Relaxed structures: Sr2ZnS3

In Sr2ZnS3, one Zn atom in 8 was replaced by Cd or Bi. All runs used one cell of 48 atoms, in which the atoms and the lattice relaxed.

Sr2ZnS3 (Pnma), relaxed in r2SCAN:
{"group": "Pnma", "cell": {"a": 8.482, "b": 4.073, "c": 16.435}, "sites": [["S", "4c", 0.0064, 0.75, 0.4006], ["S", "4c", 0.1264, 0.25, 0.0719], ["S", "4c", 0.1812, 0.75, 0.7737], ["Sr", "4c", 0.0804, 0.75, 0.2149], ["Sr", "4c", 0.2425, 0.75, 0.9579], ["Zn", "4c", 0.128, 0.75, 0.6338]]}

Sr2ZnS3 (Pnma), relaxed in HISS:
{"group": "Pnma", "cell": {"a": 8.469, "b": 4.058, "c": 16.403}, "sites": [["S", "4c", 0.0081, 0.75, 0.4008], ["S", "4c", 0.1272, 0.25, 0.0721], ["S", "4c", 0.1805, 0.75, 0.7732], ["Sr", "4c", 0.0804, 0.75, 0.2153], ["Sr", "4c", 0.2406, 0.75, 0.9577], ["Zn", "4c", 0.1264, 0.75, 0.6333]]}

Cd substituting for Zn in Sr2ZnS3 (Pnma), 1 in 8, relaxed in r2SCAN:
48
Lattice="0 -8.1745 0 8.5023 0 -0.001 -0.0019 4.0872 16.4856" pbc="T T T"
Sr 2.031 -7.153 0.656
Sr 1.969 -3.065 0.683
S 7.529 -7.153 1.131
S 7.4 -3.065 1.192
S 4.082 -4.999 1.602
S 4.082 -1.132 1.602
Cd 5.255 -7.153 2.167
Zn 5.307 -3.065 2.202
Sr 7.838 -5.11 3.573
Sr 7.838 -1.02 3.573
S 1.562 -7.153 3.749
S 1.526 -3.065 3.762
S 5.791 -3.065 4.501
S 5.83 1.022 4.623
Sr 3.566 -5.099 4.729
Sr 3.566 -1.032 4.729
Zn 1.091 -3.065 6.059
Zn 1.097 1.022 6.05
S 8.462 -5.107 6.621
S 8.462 -1.023 6.621
S 3.183 -3.065 7.069
S 3.172 1.022 7.079
Sr 6.321 -3.065 7.549
Sr 6.335 1.022 7.589
Sr 2.194 -5.108 8.942
Sr 2.194 -1.023 8.942
S 5.337 -5.101 9.43
S 5.337 -1.03 9.43
S 0.06 -3.065 9.882
S 0.057 1.022 9.89
Zn 7.419 -5.104 10.448
Zn 7.419 -1.026 10.448
Sr 4.943 -3.065 11.785
Sr 4.944 1.022 11.78
S 2.725 -5.105 11.968
S 2.725 -1.026 11.968
S 6.969 -1.023 12.745
S 6.969 3.067 12.745
Sr 0.693 -3.065 12.926
Sr 0.695 1.022 12.922
Zn 3.173 -1.013 14.271
Zn 3.173 3.056 14.271
S 4.32 1.022 14.814
S 4.307 -3.065 14.858
S 1.075 -1.019 15.261
S 1.075 3.062 15.261
Sr 6.456 -1.013 15.766
Sr 6.456 3.056 15.766

Cd substituting for Zn in Sr2ZnS3 (Pnma), 1 in 8, relaxed in PBEsol:
48
Lattice="0 -8.0818 0 8.3906 0 0.0014 0.0027 4.0409 16.2613" pbc="T T T"
Sr 2.017 -7.072 0.64
Sr 1.946 -3.031 0.66
S 7.452 -7.072 1.121
S 7.329 -3.031 1.179
S 4.029 -4.944 1.564
S 4.029 -1.117 1.564
Cd 5.193 -7.072 2.147
Zn 5.242 -3.031 2.176
Sr 7.75 -5.053 3.521
Sr 7.75 -1.009 3.521
S 1.563 -7.072 3.679
S 1.531 -3.031 3.692
S 5.736 -3.031 4.457
S 5.777 1.01 4.577
Sr 3.534 -5.042 4.667
Sr 3.534 -1.019 4.667
Zn 1.081 -3.031 5.975
Zn 1.085 1.01 5.966
S 8.349 -5.05 6.545
S 8.349 -1.011 6.545
S 3.169 -3.031 6.973
S 3.16 1.01 6.98
Sr 6.242 -3.031 7.456
Sr 6.255 1.01 7.499
Sr 2.166 -5.051 8.813
Sr 2.166 -1.011 8.813
S 5.243 -5.042 9.305
S 5.243 -1.019 9.305
S 0.064 -3.031 9.733
S 0.063 1.01 9.742
Zn 7.323 -5.047 10.309
Zn 7.323 -1.014 10.309
Sr 4.869 -3.031 11.623
Sr 4.869 1.01 11.62
S 2.672 -5.048 11.789
S 2.672 -1.014 11.789
S 6.86 -1.011 12.591
S 6.86 3.031 12.591
Sr 0.673 -3.031 12.754
Sr 0.676 1.01 12.751
Zn 3.132 -1.003 14.077
Zn 3.132 3.023 14.077
S 4.265 1.01 14.632
S 4.257 -3.031 14.667
S 1.037 -1.01 15.055
S 1.037 3.031 15.055
Sr 6.369 -1.002 15.567
Sr 6.369 3.023 15.567

Cd substituting for Zn in Sr2ZnS3 (Pnma), 1 in 8, relaxed in HISS:
48
Lattice="0 -8.1429 0 8.4898 0 -0.0041 -0.008 4.0714 16.4537" pbc="T T T"
Sr 2.009 -7.125 0.659
Sr 1.952 -3.054 0.692
S 7.506 -7.125 1.129
S 7.38 -3.054 1.19
S 4.06 -4.987 1.602
S 4.06 -1.12 1.602
Cd 5.24 -7.125 2.149
Zn 5.282 -3.054 2.184
Sr 7.822 -5.09 3.572
Sr 7.822 -1.017 3.572
S 1.546 -7.125 3.751
S 1.513 -3.054 3.763
S 5.772 -3.054 4.482
S 5.809 1.018 4.596
Sr 3.556 -5.08 4.71
Sr 3.556 -1.027 4.71
Zn 1.077 1.018 6.049
Zn 1.071 -3.054 6.058
S 8.43 -5.088 6.609
S 8.43 -1.019 6.609
S 3.168 -3.054 7.05
S 3.158 1.018 7.059
Sr 6.289 -3.054 7.529
Sr 6.302 1.018 7.565
Sr 2.205 -5.089 8.928
Sr 2.205 -1.018 8.928
S 5.331 -5.081 9.414
S 5.331 -1.026 9.414
S 0.072 -3.054 9.86
S 0.068 1.018 9.865
Zn 7.419 -5.085 10.414
Zn 7.419 -1.023 10.414
Sr 4.932 -3.054 11.767
Sr 4.934 1.018 11.762
S 2.724 -5.086 11.952
S 2.724 -1.021 11.952
S 6.963 -1.02 12.709
S 6.963 3.056 12.709
Sr 0.69 -3.054 12.894
Sr 0.691 1.018 12.889
Zn 3.179 -1.008 14.254
Zn 3.179 3.044 14.254
S 4.312 -3.054 14.831
S 4.33 1.018 14.785
S 1.077 -1.012 15.229
S 1.077 3.048 15.229
Sr 6.464 -1.008 15.724
Sr 6.464 3.044 15.724

Bi substituting for Zn in Sr2ZnS3 (Pnma), 1 in 8, relaxed in r2SCAN:
48
Lattice="0 -8.2554 0 8.4853 0 0.0488 0.0942 4.1277 16.6418" pbc="T T T"
Sr 2.036 -7.223 0.551
Sr 1.828 -3.096 0.655
S 7.545 -7.223 1.179
S 7.362 -3.096 1.231
S 3.978 -4.854 1.585
S 3.978 -1.338 1.585
Bi 5.09 -7.223 2.048
Zn 5.311 -3.096 2.304
S 1.663 -7.223 3.803
Sr 7.899 -5.169 3.75
Sr 7.899 -1.022 3.75
S 1.571 -3.096 3.861
S 5.847 -3.096 4.58
Sr 3.648 -5.156 4.847
Sr 3.648 -1.036 4.847
S 6.011 1.032 4.92
Zn 1.165 1.032 6.124
Zn 1.179 -3.096 6.155
S 0.064 -5.146 6.726
S 0.064 -1.046 6.726
S 3.275 -3.096 7.173
S 3.223 1.032 7.183
Sr 6.386 -3.096 7.678
Sr 6.437 1.032 7.793
Sr 2.259 -5.158 9.034
Sr 2.259 -1.034 9.034
S 5.396 -5.137 9.569
S 5.396 -1.055 9.569
S 0.126 -3.096 9.99
S 0.123 1.032 10.015
Zn 7.47 -5.148 10.603
Zn 7.47 -1.044 10.603
Sr 4.988 -3.096 11.907
Sr 4.995 1.032 11.902
S 2.77 -5.161 12.079
S 2.77 -1.031 12.079
S 7.007 -1.035 12.898
S 7.007 3.099 12.898
Sr 0.746 -3.096 13.025
Sr 0.743 1.032 13.023
Zn 3.213 -1.009 14.375
Zn 3.213 3.073 14.375
S 4.338 -3.096 14.941
S 4.363 1.032 14.91
S 1.114 -1.038 15.376
S 1.114 3.102 15.376
Sr 6.476 -1.003 15.921
Sr 6.476 3.067 15.921

Bi substituting for Zn in Sr2ZnS3 (Pnma), 1 in 8, relaxed in PBEsol:
48
Lattice="0 -8.1714 0 8.3599 0 0.0452 0.0872 4.0857 16.3813" pbc="T T T"
Sr 1.99 -7.15 0.542
Sr 1.823 -3.064 0.614
S 7.412 -7.15 1.183
S 7.297 -3.064 1.223
S 3.95 -4.816 1.488
S 3.95 -1.312 1.488
Bi 4.959 -7.15 2.171
Zn 5.239 -3.064 2.258
Sr 7.814 -5.105 3.645
Sr 7.814 -1.024 3.645
S 1.675 -7.15 3.704
S 1.598 -3.064 3.77
S 5.772 -3.064 4.518
Sr 3.592 -5.085 4.8
Sr 3.592 -1.044 4.8
S 5.947 1.021 4.822
Zn 1.133 1.021 6.003
Zn 1.151 -3.064 6.052
S 0.051 -5.096 6.607
S 0.051 -1.033 6.607
S 3.24 -3.064 7.069
S 3.195 1.021 7.058
Sr 6.3 -3.064 7.561
Sr 6.338 1.021 7.681
Sr 2.217 -5.108 8.889
Sr 2.217 -1.021 8.889
S 5.284 -5.085 9.41
S 5.284 -1.044 9.41
S 0.119 -3.064 9.815
S 0.122 1.021 9.845
Zn 7.354 -5.097 10.436
Zn 7.354 -1.032 10.436
Sr 4.899 -3.064 11.721
Sr 4.902 1.021 11.717
S 2.708 -5.104 11.877
S 2.708 -1.025 11.877
S 6.877 -1.023 12.712
S 6.877 3.066 12.712
Sr 0.714 -3.064 12.827
Sr 0.718 1.021 12.831
Zn 3.167 -1.009 14.162
Zn 3.167 3.052 14.162
S 4.28 -3.064 14.745
S 4.289 1.021 14.696
S 1.061 -1.034 15.132
S 1.061 3.076 15.132
Sr 6.375 -0.994 15.698
Sr 6.375 3.037 15.698
